Relaxed structures: Sb4SSe3I4

In Sb4SSe3I4, every Sb atom was replaced by As or Bi. Each began in the structure of Sb4SSe3I4, and the atoms and the lattice relaxed within its symmetry.

As4SSe3I4 (Pm), held on the lattice of Sb4SSe3I4, relaxed in PBE+D3(BJ) (GPAW):
{"group": "Pm", "cell": {"a": 8.585, "b": 4.092, "c": 10.329, "beta": 90.41}, "sites": [["As", "1a", 0.4096, 0, 0.6223], ["As", "1a", 0.9073, 0, 0.8729], ["As", "1b", 0.0943, 0.5, 0.1272], ["As", "1b", 0.5946, 0.5, 0.3814], ["I", "1a", 0.488, 0, 0.1895], ["I", "1a", 0.9768, 0, 0.3158], ["I", "1b", 0.019, 0.5, 0.6829], ["I", "1b", 0.5252, 0.5, 0.8124], ["S", "1a", 0.6519, 0, 0.5294], ["Se", "1a", 0.168, 0, 0.9695], ["Se", "1b", 0.3309, 0.5, 0.4665], ["Se", "1b", 0.8344, 0.5, 0.0303]]}
